Relaxed structures from a DFT study of Ti on Li's site in LiTaO3 (R3c)

They can include metastable forms and reference structures, such as a clean host or a free molecule. Learned potentials proposed many of the starting structures, and made any amorphous part.

A periodic cell (Li15O48Ta16Ti, charge +1, net moment 2 μB), relaxed in DD-RSH-CAM:
80
Lattice="5.1374 -8.8982 0 -5.1374 -8.8982 0 -5.1374 -2.9661 -9.201" pbc="T T T"
Li -7.682 -16.293 -9.194
Li -2.595 -16.309 -9.199
Li -5.13 -11.897 -9.2
Ti 0.047 -11.849 -8.971
Ta -5.139 -14.829 -8.473
Ta -7.641 -10.362 -8.487
Ta -2.63 -10.336 -8.49
Ta -5.148 -6 -8.5
O -4.179 -19.486 -7.51
O -4.113 -16.114 -7.516
O -6.765 -15.068 -7.517
O -1.621 -15.057 -7.511
O -4.53 -13.293 -7.523
O -6.693 -11.677 -7.506
O -1.551 -11.663 -7.548
O -4.207 -10.601 -7.507
O -1.953 -8.854 -7.517
O -7.069 -8.838 -7.514
O -4.122 -7.24 -7.508
O -4.525 -4.406 -7.546
Li -5.131 -17.771 -6.899
Li -2.581 -13.351 -6.909
Li -2.557 -4.468 -6.892
Li -5.136 -8.896 -6.828
Ta -2.566 -16.316 -6.178
Ta -5.139 -11.875 -6.167
Ta -2.565 -7.418 -6.172
Ta 0.001 -11.856 -6.132
O -3.587 -17.602 -5.22
O -3.177 -14.779 -5.215
O -6.15 -13.163 -5.206
O -1.007 -13.162 -5.202
O -3.508 -12.096 -5.217
O -5.742 -10.336 -5.22
O -0.63 -10.333 -5.2
O -3.584 -8.704 -5.213
O -6.081 -7.648 -5.211
O -0.938 -7.645 -5.212
O -3.173 -5.881 -5.224
O -3.506 -3.19 -5.197
Li -5.133 -14.834 -4.628
Li -7.692 -10.36 -4.601
Li -2.591 -10.38 -4.598
Li -5.121 -5.951 -4.604
Ta -2.574 -13.366 -3.888
Ta -5.14 -8.899 -3.873
Ta -0.009 -8.89 -3.882
Ta -2.558 -4.449 -3.877
O -1.632 -18.037 -2.924
O -1.562 -14.637 -2.902
O -4.199 -13.571 -2.914
O 0.944 -13.581 -2.913
O -1.955 -11.819 -2.922
O -4.118 -10.189 -2.916
O 1.012 -10.187 -2.916
O -1.621 -9.124 -2.908
O -4.53 -7.366 -2.922
O 0.62 -7.366 -2.915
O -1.557 -5.75 -2.903
O -1.954 -2.929 -2.908
Li -2.564 -16.328 -2.326
Li -5.133 -11.855 -2.326
Li 0.003 -11.864 -2.293
Li -2.585 -7.425 -2.319
Ta 0.013 -14.808 -1.595
Ta -2.553 -10.422 -1.606
Ta 2.541 -10.38 -1.594
Ta 0.004 -5.936 -1.613
O -0.99 -16.149 -0.621
O -0.609 -13.302 -0.617
O -3.587 -11.678 -0.618
O 1.547 -11.671 -0.618
O -0.943 -10.619 -0.615
O -3.167 -8.849 -0.637
O 1.965 -8.844 -0.622
O -0.986 -7.222 -0.601
O -3.515 -6.176 -0.611
O 1.635 -6.152 -0.619
O -0.616 -4.413 -0.62
O -0.954 -1.707 -0.612

A periodic cell (Li15O48Ta16Ti, net moment 1 μB), relaxed in DD-RSH-CAM:
80
Lattice="5.1374 -8.8982 0 -5.1374 -8.8982 0 -5.1374 -2.9661 -9.201" pbc="T T T"
Li -7.687 -16.292 -9.182
Li -5.161 -11.878 -9.191
Li -2.584 -16.333 -9.149
Ti 0.102 -11.801 -8.918
Ta -5.146 -14.817 -8.463
Ta -7.68 -10.409 -8.506
Ta -2.633 -10.337 -8.476
Ta -5.145 -5.991 -8.496
O -4.137 -16.095 -7.493
O -6.773 -15.058 -7.504
O -1.621 -15.026 -7.498
O -4.534 -13.286 -7.511
O -6.708 -11.706 -7.49
O -1.563 -11.664 -7.537
O -4.212 -10.588 -7.496
O -7.115 -8.796 -7.467
O -1.958 -8.849 -7.498
O -4.136 -7.232 -7.492
O -4.525 -4.395 -7.524
O -4.225 -19.457 -7.392
Li -5.128 -17.749 -6.854
Li -2.573 -13.353 -6.875
Li -5.183 -8.898 -6.861
Li -2.571 -4.465 -6.85
Ta -2.542 -16.338 -6.195
Ta -5.159 -11.866 -6.163
Ta -2.571 -7.414 -6.157
Ta 0.01 -11.813 -6.14
O -3.592 -17.584 -5.184
O -3.192 -14.772 -5.205
O -6.148 -13.158 -5.18
O -1.022 -13.15 -5.191
O -3.525 -12.083 -5.213
O -5.757 -10.328 -5.211
O -0.655 -10.325 -5.157
O -3.582 -8.697 -5.196
O -6.074 -7.63 -5.18
O -0.947 -7.627 -5.194
O -3.183 -5.877 -5.208
O -3.509 -3.198 -5.184
Li -2.572 -19.262 -4.597
Li -5.11 -14.827 -4.595
Li -0.001 -14.815 -4.612
Li -2.582 -10.39 -4.581
Ta -2.571 -13.377 -3.915
Ta -5.144 -8.889 -3.863
Ta -0.004 -8.898 -3.877
Ta -2.567 -4.447 -3.861
O -1.629 -18.023 -2.902
O -1.566 -14.64 -2.892
O -4.204 -13.564 -2.91
O 0.937 -13.569 -2.896
O -1.96 -11.827 -2.92
O -4.13 -10.2 -2.92
O 1.015 -10.182 -2.894
O -1.62 -9.126 -2.905
O -4.525 -7.37 -2.897
O 0.61 -7.363 -2.891
O -1.573 -5.744 -2.884
O -1.963 -2.923 -2.895
Li -5.133 -11.875 -2.318
Li -0.01 -11.855 -2.287
Li -2.575 -7.455 -2.276
Li 2.564 -7.421 -2.311
Ta 0.002 -14.801 -1.589
Ta -2.56 -10.43 -1.621
Ta 2.55 -10.373 -1.571
Ta 0.006 -5.938 -1.604
O -3.167 -8.851 -0.704
O -0.988 -16.144 -0.601
O -0.615 -13.3 -0.602
O -3.586 -11.682 -0.593
O 1.561 -11.663 -0.594
O -0.946 -10.617 -0.612
O 1.952 -8.84 -0.608
O -0.956 -7.186 -0.575
O -3.534 -6.168 -0.595
O 1.652 -6.141 -0.604
O -0.626 -4.388 -0.606
O -0.935 -1.673 -0.603

A periodic cell (Li15O48Ta16Ti, charge -1), relaxed in DD-RSH-CAM:
80
Lattice="5.1374 -8.8982 0 -5.1374 -8.8982 0 -5.1374 -2.9661 -9.201" pbc="T T T"
Li -7.671 -7.427 -9.195
Li -2.583 -7.432 -9.193
Ti -4.965 -3.059 -8.805
Ta -5.114 -5.826 -8.568
Ta -5.143 -14.828 -8.493
Ta -7.764 -10.471 -8.517
Ta -2.606 -10.374 -8.494
O -1.559 -11.757 -7.579
O -4.121 -16.098 -7.532
O -6.746 -15.061 -7.512
O -1.603 -15.023 -7.536
O -4.534 -13.291 -7.539
O -6.719 -11.711 -7.509
O -4.195 -10.611 -7.508
O -1.946 -8.89 -7.51
O -7.125 -8.848 -7.484
O -4.072 -7.215 -7.51
O -4.276 -19.388 -7.414
O -4.424 -4.413 -7.358
Li -5.161 -8.869 -6.96
Li -2.574 -13.374 -6.874
Li -0.016 -8.827 -6.859
Li -2.515 -4.479 -6.805
Ta -2.515 -16.34 -6.259
Ta -5.15 -11.878 -6.18
Ta -2.632 -7.416 -6.216
Ta 0.033 -11.83 -6.148
O -3.592 -17.566 -5.217
O -3.181 -14.78 -5.235
O -6.153 -13.171 -5.212
O -1.027 -13.149 -5.176
O -3.531 -12.101 -5.221
O -5.763 -10.343 -5.232
O -0.671 -10.324 -5.165
O -3.587 -8.721 -5.209
O -6.058 -7.638 -5.221
O -0.949 -7.637 -5.232
O -3.17 -5.886 -5.202
O -3.485 -3.159 -5.144
Li -2.581 -19.235 -4.613
Li -5.126 -14.85 -4.61
Li -2.578 -10.399 -4.593
Li -5.134 -5.922 -4.62
Ta -2.577 -13.417 -3.919
Ta -5.147 -8.901 -3.898
Ta -0.031 -8.87 -3.933
Ta -2.572 -4.449 -3.864
O -1.653 -18.018 -2.959
O -1.568 -14.675 -2.886
O -4.2 -13.597 -2.926
O 0.936 -13.6 -2.9
O -1.965 -11.84 -2.943
O -4.147 -10.22 -2.941
O 1.011 -10.19 -2.945
O -1.638 -9.143 -2.919
O -4.527 -7.387 -2.92
O 0.592 -7.376 -2.91
O -1.563 -5.748 -2.89
O -1.949 -2.938 -2.902
Li -0.008 -11.868 -2.343
Li -2.568 -7.444 -2.307
Li 2.509 -7.426 -2.346
Li -0.017 -2.995 -2.313
Ta -2.568 -10.45 -1.652
Ta -0.002 -14.851 -1.575
Ta 2.516 -10.36 -1.625
Ta -0.022 -5.94 -1.573
O -3.552 -11.781 -0.659
O -3.212 -8.876 -0.714
O -0.947 -1.673 -0.704
O -0.913 -16.226 -0.552
O -0.622 -13.335 -0.609
O 1.545 -11.666 -0.635
O -0.964 -10.622 -0.63
O 1.931 -8.841 -0.637
O -0.994 -7.225 -0.592
O -3.514 -6.18 -0.625
O 1.672 -6.197 -0.625
O -0.599 -4.423 -0.613
Li -0.035 -8.91 -0.011

A periodic cell (Li15O48Ta16Ti, charge +1), relaxed in DD-RSH-CAM:
80
Lattice="5.1374 -8.8982 0 -5.1374 -8.8982 0 -5.1374 -2.9661 -9.201" pbc="T T T"
Li -7.678 -16.285 -9.194
Li -2.606 -16.294 -9.189
Li -5.129 -11.894 -9.193
Ti -0.002 -11.861 -8.76
Ta -5.144 -14.825 -8.463
Ta -7.599 -10.333 -8.499
Ta -2.668 -10.301 -8.499
Ta -5.158 -6.047 -8.5
O -4.171 -19.448 -7.547
O -4.115 -16.109 -7.506
O -6.769 -15.068 -7.508
O -1.627 -15.059 -7.506
O -4.538 -13.287 -7.512
O -6.695 -11.662 -7.501
O -1.619 -11.667 -7.539
O -4.233 -10.579 -7.506
O -7.057 -8.834 -7.506
O -1.959 -8.849 -7.51
O -4.133 -7.262 -7.503
O -4.493 -4.456 -7.543
Li -5.139 -17.753 -6.872
Li -2.609 -13.364 -6.873
Li -2.539 -4.461 -6.871
Li -5.139 -8.894 -6.798
Ta -2.574 -16.306 -6.154
Ta -5.14 -11.865 -6.153
Ta -0.004 -11.861 -6.216
Ta -2.57 -7.41 -6.156
O -3.587 -17.599 -5.208
O -3.189 -14.78 -5.207
O -6.15 -13.153 -5.201
O -1.026 -13.167 -5.198
O -3.514 -12.089 -5.206
O -5.747 -10.329 -5.204
O -0.621 -10.316 -5.2
O -3.586 -8.699 -5.199
O -6.085 -7.639 -5.196
O -0.946 -7.637 -5.198
O -3.18 -5.88 -5.213
O -3.492 -3.189 -5.203
Li -2.565 -19.256 -4.598
Li -5.141 -14.82 -4.622
Li -2.585 -10.381 -4.588
Li -5.121 -5.939 -4.592
Ta -2.527 -13.351 -3.893
Ta -5.143 -8.893 -3.859
Ta -0.031 -8.928 -3.893
Ta -2.592 -4.401 -3.893
O -1.631 -18.024 -2.907
O -1.566 -14.643 -2.873
O -4.192 -13.577 -2.92
O 0.942 -13.581 -2.895
O -1.97 -11.815 -2.892
O -4.123 -10.183 -2.903
O 1.016 -10.176 -2.888
O -1.635 -9.116 -2.878
O -4.528 -7.36 -2.91
O 0.604 -7.371 -2.919
O -1.559 -5.725 -2.919
O -1.948 -2.916 -2.879
Li -5.111 -11.86 -2.338
Li -0.006 -11.859 -2.278
Li -2.581 -7.383 -2.338
Li 2.555 -7.433 -2.33
Ta -0.004 -5.929 -1.681
Ta 0.018 -14.821 -1.575
Ta -2.576 -10.399 -1.577
Ta 2.548 -10.363 -1.578
O -0.943 -16.181 -0.552
O -0.601 -13.306 -0.602
O -3.602 -11.682 -0.62
O 1.556 -11.651 -0.596
O -0.962 -10.609 -0.596
O 1.955 -8.825 -0.622
O -1.013 -7.23 -0.636
O -3.495 -6.16 -0.618
O 1.625 -6.144 -0.629
O -0.627 -4.402 -0.635
O -3.276 -8.883 -0.545
O -0.93 -1.615 -0.543

A periodic cell (Li15O48Ta16Ti, charge -1, net moment 2 μB), relaxed in DD-RSH-CAM:
80
Lattice="5.1374 -8.8982 0 -5.1374 -8.8982 0 -5.1374 -2.9661 -9.201" pbc="T T T"
Li -2.568 -16.31 -9.19
Li -5.141 -11.85 -9.192
Ti -0.025 -11.926 -8.857
Ta -5.151 -14.827 -8.479
Ta -7.655 -10.371 -8.516
Ta -2.625 -10.338 -8.508
Ta -5.141 -6.001 -8.519
O -4.209 -19.454 -7.528
O -4.134 -16.112 -7.519
O -6.773 -15.067 -7.521
O -1.644 -15.05 -7.51
O -4.533 -13.299 -7.518
O -6.705 -11.685 -7.507
O -1.626 -11.67 -7.492
O -4.24 -10.599 -7.526
O -7.112 -8.863 -7.471
O -1.946 -8.867 -7.507
O -4.123 -7.289 -7.512
O -4.492 -4.491 -7.45
Li -5.154 -8.906 -6.893
Li 0.01 -8.883 -6.874
Li -2.554 -4.463 -6.871
Li -2.598 -13.368 -6.848
Ta -2.549 -16.3 -6.208
Ta -5.147 -11.858 -6.179
Ta 0.006 -11.883 -6.21
Ta -2.593 -7.424 -6.187
O -3.597 -17.577 -5.179
O -3.222 -14.783 -5.197
O -6.139 -13.169 -5.217
O -1.041 -13.179 -5.174
O -3.526 -12.081 -5.218
O -5.76 -10.333 -5.215
O -0.636 -10.324 -5.161
O -3.582 -8.715 -5.201
O -6.073 -7.636 -5.207
O -0.957 -7.629 -5.216
O -3.186 -5.893 -5.223
O -3.455 -3.179 -5.186
Li -2.584 -19.246 -4.63
Li 0.002 -14.82 -4.607
Li -2.563 -10.395 -4.585
Li -0.009 -5.935 -4.602
Ta -2.564 -13.387 -3.923
Ta -5.15 -8.893 -3.873
Ta -0.018 -8.918 -3.946
Ta -2.582 -4.409 -3.914
O -1.638 -18.023 -2.919
O -1.572 -14.658 -2.893
O -4.223 -13.566 -2.905
O 0.93 -13.577 -2.926
O -2.003 -11.833 -2.878
O -4.145 -10.183 -2.909
O 1.014 -10.197 -2.904
O -1.648 -9.114 -2.893
O -4.528 -7.365 -2.92
O 0.581 -7.389 -2.878
O -1.575 -5.741 -2.923
O -1.942 -2.934 -2.89
Li -5.126 -11.86 -2.291
Li -0.032 -11.865 -2.342
Li -2.562 -7.397 -2.326
Li 2.539 -7.419 -2.318
Ta -0.003 -5.924 -1.665
Ta 0.006 -14.813 -1.596
Ta -2.545 -10.389 -1.627
Ta 2.519 -10.385 -1.612
O -0.998 -16.129 -0.612
O -0.619 -13.297 -0.624
O 1.549 -11.674 -0.61
O -3.602 -11.65 -0.593
O -0.943 -10.604 -0.607
O -3.244 -8.86 -0.587
O 1.956 -8.854 -0.616
O -1.027 -7.209 -0.59
O -3.518 -6.152 -0.621
O 1.623 -6.156 -0.618
O -0.633 -4.426 -0.598
O -0.949 -1.707 -0.63
Li -2.587 -13.322 -0.028
